Relaxed structures: Mg3Si2

In Mg3Si2, one Si atom in 16 was replaced by Al, Ge or As. All runs used one cell of 40 atoms, in which the atoms and the lattice relaxed.

Mg3Si2 (P4/mbm), relaxed in HSE06:
{"group": "P4/mbm", "cell": {"a": 6.883, "c": 4.027}, "sites": [["Mg", "2a", 0, 0, 0], ["Mg", "4h", 0.1769, 0.3231, 0.5], ["Si", "4g", 0.12, 0.62, 0]]}

Mg3Si2 (P4/mbm), relaxed in HSE12s:
{"group": "P4/mbm", "cell": {"a": 6.881, "c": 4.027}, "sites": [["Mg", "2a", 0, 0, 0], ["Mg", "4h", 0.177, 0.323, 0.5], ["Si", "4g", 0.1199, 0.6199, 0]]}

Al substituting for Si in Mg3Si2 (P4/mbm), 1 in 16, relaxed in r2SCAN:
{"group": "Imm2", "cell": {"a": 9.765, "b": 16.025, "c": 9.806}, "sites": [["Al", "2a", 0, 0, 0.8757], ["Mg", "4c", 0.2465, 0.5, 0.2466], ["Mg", "4c", 0.2498, 0, 0.2501], ["Mg", "4d", 0, 0.1239, 0.3215], ["Mg", "4d", 0, 0.126, 0.672], ["Mg", "4d", 0, 0.3747, 0.678], ["Mg", "4d", 0, 0.3755, 0.3235], ["Mg", "8e", 0.177, 0.3751, 0.9986], ["Mg", "8e", 0.1783, 0.1251, 0.004], ["Mg", "8e", 0.2498, 0.2494, 0.751], ["Si", "2a", 0, 0, 0.1194], ["Si", "2b", 0, 0.5, 0.1182], ["Si", "2b", 0, 0.5, 0.8799], ["Si", "4c", 0.1192, 0, 0.4985], ["Si", "4c", 0.1193, 0.5, 0.5008], ["Si", "4d", 0, 0.2493, 0.8831], ["Si", "4d", 0, 0.251, 0.1212], ["Si", "8e", 0.1195, 0.2504, 0.5005]]}

Al substituting for Si in Mg3Si2 (P4/mbm), 1 in 16, relaxed in PBEsol:
{"group": "Imm2", "cell": {"a": 9.742, "b": 15.979, "c": 9.785}, "sites": [["Al", "2a", 0, 0, 0.8746], ["Mg", "4c", 0.2463, 0.5, 0.2468], ["Mg", "4c", 0.2496, 0, 0.2502], ["Mg", "4d", 0, 0.1241, 0.3225], ["Mg", "4d", 0, 0.1262, 0.6711], ["Mg", "4d", 0, 0.3747, 0.6769], ["Mg", "4d", 0, 0.3755, 0.3244], ["Mg", "8e", 0.1758, 0.3751, 0.9987], ["Mg", "8e", 0.177, 0.1251, 0.0044], ["Mg", "8e", 0.2497, 0.2494, 0.7508], ["Si", "2a", 0, 0, 0.1205], ["Si", "2b", 0, 0.5, 0.1187], ["Si", "2b", 0, 0.5, 0.8786], ["Si", "4c", 0.1201, 0, 0.4988], ["Si", "4c", 0.1203, 0.5, 0.5008], ["Si", "4d", 0, 0.2492, 0.8819], ["Si", "4d", 0, 0.251, 0.1221], ["Si", "8e", 0.1205, 0.2504, 0.5002]]}

Al substituting for Si in Mg3Si2 (P4/mbm), 1 in 16, relaxed in HSE06:
{"group": "Imm2", "cell": {"a": 9.763, "b": 16.076, "c": 9.807}, "sites": [["Al", "2a", 0, 0, 0.8744], ["Mg", "4c", 0.2461, 0.5, 0.2461], ["Mg", "4c", 0.2499, 0, 0.2499], ["Mg", "4d", 0, 0.1238, 0.322], ["Mg", "4d", 0, 0.126, 0.6708], ["Mg", "4d", 0, 0.3746, 0.6773], ["Mg", "4d", 0, 0.3754, 0.3242], ["Mg", "8e", 0.1762, 0.3751, 0.9987], ["Mg", "8e", 0.1778, 0.1251, 0.0045], ["Mg", "8e", 0.2497, 0.2493, 0.7514], ["Si", "2a", 0, 0, 0.1184], ["Si", "2b", 0, 0.5, 0.118], ["Si", "2b", 0, 0.5, 0.8787], ["Si", "4c", 0.1196, 0.5, 0.5007], ["Si", "4c", 0.1197, 0, 0.4978], ["Si", "4d", 0, 0.249, 0.8833], ["Si", "4d", 0, 0.2508, 0.1223], ["Si", "8e", 0.12, 0.2504, 0.5009]]}

Al substituting for Si in Mg3Si2 (P4/mbm), 1 in 16, relaxed in HSE12s:
{"group": "Imm2", "cell": {"a": 9.759, "b": 16.079, "c": 9.803}, "sites": [["Al", "2a", 0, 0, 0.8746], ["Mg", "4c", 0.2461, 0.5, 0.2461], ["Mg", "4c", 0.2498, 0, 0.25], ["Mg", "4d", 0, 0.1238, 0.322], ["Mg", "4d", 0, 0.126, 0.6709], ["Mg", "4d", 0, 0.3746, 0.6773], ["Mg", "4d", 0, 0.3754, 0.3242], ["Mg", "8e", 0.1763, 0.3751, 0.9987], ["Mg", "8e", 0.1779, 0.1251, 0.0044], ["Mg", "8e", 0.2497, 0.2493, 0.7513], ["Si", "2a", 0, 0, 0.1186], ["Si", "2b", 0, 0.5, 0.1179], ["Si", "2b", 0, 0.5, 0.879], ["Si", "4c", 0.1195, 0.5, 0.5008], ["Si", "4c", 0.1195, 0, 0.4979], ["Si", "4d", 0, 0.2491, 0.8834], ["Si", "4d", 0, 0.2509, 0.122], ["Si", "8e", 0.1199, 0.2504, 0.5008]]}

Ge substituting for Si in Mg3Si2 (P4/mbm), 1 in 16, relaxed in r2SCAN:
{"group": "Imm2", "cell": {"a": 9.741, "b": 16.075, "c": 9.749}, "sites": [["Ge", "2a", 0, 0, 0.8784], ["Mg", "4c", 0.2486, 0.5, 0.2493], ["Mg", "4c", 0.2497, 0.5, 0.7503], ["Mg", "4d", 0, 0.1254, 0.3226], ["Mg", "4d", 0, 0.1257, 0.6754], ["Mg", "4d", 0, 0.375, 0.6777], ["Mg", "4d", 0, 0.3751, 0.3222], ["Mg", "8e", 0.1775, 0.3749, 0.9997], ["Mg", "8e", 0.1783, 0.1251, 0.0018], ["Mg", "8e", 0.2499, 0.2496, 0.75], ["Si", "2a", 0, 0, 0.1233], ["Si", "2b", 0, 0.5, 0.119], ["Si", "2b", 0, 0.5, 0.8803], ["Si", "4c", 0.1196, 0.5, 0.5], ["Si", "4c", 0.1197, 0, 0.4999], ["Si", "4d", 0, 0.2495, 0.8803], ["Si", "4d", 0, 0.25, 0.1193], ["Si", "8e", 0.1196, 0.2502, 0.4997]]}

Ge substituting for Si in Mg3Si2 (P4/mbm), 1 in 16, relaxed in PBEsol:
{"group": "Imm2", "cell": {"a": 9.725, "b": 16.007, "c": 9.734}, "sites": [["Ge", "2a", 0, 0, 0.8776], ["Mg", "4c", 0.2483, 0.5, 0.2492], ["Mg", "4c", 0.2497, 0.5, 0.7504], ["Mg", "4d", 0, 0.1254, 0.3238], ["Mg", "4d", 0, 0.1257, 0.6738], ["Mg", "4d", 0, 0.3749, 0.6766], ["Mg", "4d", 0, 0.3752, 0.3233], ["Mg", "8e", 0.1763, 0.3749, 0.9996], ["Mg", "8e", 0.1772, 0.1251, 0.0022], ["Mg", "8e", 0.2499, 0.2494, 0.75], ["Si", "2a", 0, 0, 0.1244], ["Si", "2b", 0, 0.5, 0.1198], ["Si", "2b", 0, 0.5, 0.8793], ["Si", "4c", 0.1204, 0.5, 0.5], ["Si", "4c", 0.1206, 0, 0.4998], ["Si", "4d", 0, 0.2494, 0.8795], ["Si", "4d", 0, 0.2501, 0.1203], ["Si", "8e", 0.1205, 0.2502, 0.4996]]}

Ge substituting for Si in Mg3Si2 (P4/mbm), 1 in 16, relaxed in HSE06:
{"group": "Imm2", "cell": {"a": 9.738, "b": 16.131, "c": 9.747}, "sites": [["Ge", "2a", 0, 0, 0.878], ["Mg", "4c", 0.2483, 0.5, 0.2491], ["Mg", "4c", 0.2497, 0.5, 0.7505], ["Mg", "4d", 0, 0.1254, 0.3233], ["Mg", "4d", 0, 0.1258, 0.6742], ["Mg", "4d", 0, 0.375, 0.677], ["Mg", "4d", 0, 0.3751, 0.3229], ["Mg", "8e", 0.1768, 0.3749, 0.9997], ["Mg", "8e", 0.1777, 0.1252, 0.0022], ["Mg", "8e", 0.2499, 0.2496, 0.7499], ["Si", "2a", 0, 0, 0.1242], ["Si", "2b", 0, 0.5, 0.1195], ["Si", "2b", 0, 0.5, 0.8798], ["Si", "4c", 0.1201, 0.5, 0.5], ["Si", "4c", 0.1202, 0, 0.5], ["Si", "4d", 0, 0.2495, 0.8798], ["Si", "4d", 0, 0.2501, 0.1197], ["Si", "8e", 0.1201, 0.2502, 0.4996]]}

Ge substituting for Si in Mg3Si2 (P4/mbm), 1 in 16, relaxed in HSE12s:
{"group": "Imm2", "cell": {"a": 9.735, "b": 16.132, "c": 9.744}, "sites": [["Ge", "2a", 0, 0, 0.8781], ["Mg", "4c", 0.2483, 0.5, 0.2491], ["Mg", "4c", 0.2497, 0.5, 0.7504], ["Mg", "4d", 0, 0.1254, 0.3232], ["Mg", "4d", 0, 0.1258, 0.6742], ["Mg", "4d", 0, 0.375, 0.6771], ["Mg", "4d", 0, 0.3751, 0.3228], ["Mg", "8e", 0.1769, 0.3749, 0.9997], ["Mg", "8e", 0.1778, 0.1252, 0.0022], ["Mg", "8e", 0.2499, 0.2496, 0.7499], ["Si", "2a", 0, 0, 0.124], ["Si", "2b", 0, 0.5, 0.1194], ["Si", "2b", 0, 0.5, 0.8799], ["Si", "4c", 0.1199, 0.5, 0.5001], ["Si", "4c", 0.12, 0, 0.5], ["Si", "4d", 0, 0.2495, 0.88], ["Si", "4d", 0, 0.2501, 0.1196], ["Si", "8e", 0.1199, 0.2502, 0.4996]]}

As substituting for Si in Mg3Si2 (P4/mbm), 1 in 16, relaxed in r2SCAN:
{"group": "Imm2", "cell": {"a": 9.728, "b": 16.14, "c": 9.72}, "sites": [["As", "2b", 0, 0.5, 0.3804], ["Mg", "4c", 0.2476, 0, 0.749], ["Mg", "4c", 0.2489, 0, 0.2503], ["Mg", "4d", 0, 0.1249, 0.8218], ["Mg", "4d", 0, 0.1258, 0.178], ["Mg", "4d", 0, 0.3728, 0.8226], ["Mg", "4d", 0, 0.3731, 0.1725], ["Mg", "8e", 0.1779, 0.1255, 0.4992], ["Mg", "8e", 0.1805, 0.3735, 0.5042], ["Mg", "8e", 0.2497, 0.2518, 0.2499], ["Si", "2a", 0, 0, 0.3793], ["Si", "2a", 0, 0, 0.6182], ["Si", "2b", 0, 0.5, 0.6271], ["Si", "4c", 0.1202, 0, 0.9993], ["Si", "4c", 0.1202, 0.5, 0.0004], ["Si", "4d", 0, 0.2498, 0.6191], ["Si", "4d", 0, 0.2516, 0.3794], ["Si", "8e", 0.1199, 0.2498, 0.9992]]}

As substituting for Si in Mg3Si2 (P4/mbm), 1 in 16, relaxed in PBEsol:
{"group": "Imm2", "cell": {"a": 9.711, "b": 16.082, "c": 9.705}, "sites": [["As", "2b", 0, 0.5, 0.3791], ["Mg", "4c", 0.2476, 0, 0.7488], ["Mg", "4c", 0.2488, 0, 0.2501], ["Mg", "4d", 0, 0.1248, 0.8231], ["Mg", "4d", 0, 0.1258, 0.177], ["Mg", "4d", 0, 0.3728, 0.8238], ["Mg", "4d", 0, 0.3732, 0.1716], ["Mg", "8e", 0.1767, 0.1255, 0.4989], ["Mg", "8e", 0.1787, 0.3737, 0.5044], ["Mg", "8e", 0.2497, 0.2519, 0.25], ["Si", "2a", 0, 0, 0.3783], ["Si", "2a", 0, 0, 0.6189], ["Si", "2b", 0, 0.5, 0.628], ["Si", "4c", 0.1211, 0, 0.9993], ["Si", "4c", 0.1211, 0.5, 0.9999], ["Si", "4d", 0, 0.2496, 0.6204], ["Si", "4d", 0, 0.2516, 0.3787], ["Si", "8e", 0.1208, 0.2496, 0.9993]]}

As substituting for Si in Mg3Si2 (P4/mbm), 1 in 16, relaxed in HSE06:
{"group": "Imm2", "cell": {"a": 9.726, "b": 16.183, "c": 9.719}, "sites": [["As", "2b", 0, 0.5, 0.3811], ["Mg", "4c", 0.2474, 0, 0.749], ["Mg", "4c", 0.2487, 0, 0.2505], ["Mg", "4d", 0, 0.1249, 0.8224], ["Mg", "4d", 0, 0.1257, 0.1774], ["Mg", "4d", 0, 0.3727, 0.8232], ["Mg", "4d", 0, 0.3732, 0.1716], ["Mg", "8e", 0.1773, 0.1255, 0.4991], ["Mg", "8e", 0.1799, 0.3735, 0.5043], ["Mg", "8e", 0.2497, 0.2518, 0.2497], ["Si", "2a", 0, 0, 0.379], ["Si", "2a", 0, 0, 0.6188], ["Si", "2b", 0, 0.5, 0.6284], ["Si", "4c", 0.1207, 0.5, 0.0007], ["Si", "4c", 0.1208, 0, 0.9992], ["Si", "4d", 0, 0.2497, 0.6193], ["Si", "4d", 0, 0.2518, 0.3787], ["Si", "8e", 0.1204, 0.2497, 0.999]]}

As substituting for Si in Mg3Si2 (P4/mbm), 1 in 16, relaxed in HSE12s:
{"group": "Imm2", "cell": {"a": 9.722, "b": 16.184, "c": 9.715}, "sites": [["As", "2b", 0, 0.5, 0.3812], ["Mg", "4c", 0.2475, 0, 0.749], ["Mg", "4c", 0.2488, 0, 0.2504], ["Mg", "4d", 0, 0.1249, 0.8224], ["Mg", "4d", 0, 0.1257, 0.1775], ["Mg", "4d", 0, 0.3728, 0.8231], ["Mg", "4d", 0, 0.3732, 0.1718], ["Mg", "8e", 0.1774, 0.1255, 0.4991], ["Mg", "8e", 0.1799, 0.3735, 0.5043], ["Mg", "8e", 0.2497, 0.2517, 0.2498], ["Si", "2a", 0, 0, 0.3792], ["Si", "2a", 0, 0, 0.6186], ["Si", "2b", 0, 0.5, 0.6281], ["Si", "4c", 0.1205, 0.5, 0.0007], ["Si", "4c", 0.1206, 0, 0.9992], ["Si", "4d", 0, 0.2497, 0.6192], ["Si", "4d", 0, 0.2517, 0.3789], ["Si", "8e", 0.1202, 0.2497, 0.999]]}
